Relaxed structures: Co2ZrSi2

Biaxial strain was applied to Co2ZrSi2 in the (001) plane. Positive strain is tensile. Indices refer to the conventional cell of the ordered crystal (I4/mmm). The atoms and the rest of the lattice relaxed, so that the only stress is the imposed one.

Co2ZrSi2 (I4/mmm), -2% biaxial strain in the (001) plane, relaxed in PBEsol (GPAW):
{"group": "I4/mmm", "cell": {"a": 3.635, "c": 9.748}, "sites": [["Co", "4d", 0, 0.5, 0.25], ["Si", "4e", 0, 0, 0.3796], ["Zr", "2a", 0, 0, 0]]}

Co2ZrSi2 (I4/mmm), -1% biaxial strain in the (001) plane, relaxed in PBEsol (GPAW):
{"group": "I4/mmm", "cell": {"a": 3.672, "c": 9.675}, "sites": [["Co", "4d", 0, 0.5, 0.25], ["Si", "4e", 0, 0, 0.3789], ["Zr", "2a", 0, 0, 0]]}

Co2ZrSi2 (I4/mmm), +1% biaxial strain in the (001) plane, relaxed in PBEsol (GPAW):
{"group": "I4/mmm", "cell": {"a": 3.746, "c": 9.531}, "sites": [["Co", "4d", 0, 0.5, 0.25], ["Si", "4e", 0, 0, 0.3774], ["Zr", "2a", 0, 0, 0]]}

Co2ZrSi2 (I4/mmm), +2% biaxial strain in the (001) plane, relaxed in PBEsol (GPAW):
{"group": "I4/mmm", "cell": {"a": 3.784, "c": 9.453}, "sites": [["Co", "4d", 0, 0.5, 0.25], ["Si", "4e", 0, 0, 0.3765], ["Zr", "2a", 0, 0, 0]]}

Co2ZrSi2 (I4/mmm), +2% biaxial strain in the (001) plane, other dimensions held, relaxed in PBEsol (GPAW):
{"group": "I4/mmm", "cell": {"a": 3.784, "c": 9.602}, "sites": [["Co", "4d", 0, 0.5, 0.25], ["Si", "4e", 0, 0, 0.3769], ["Zr", "2a", 0, 0, 0]]}
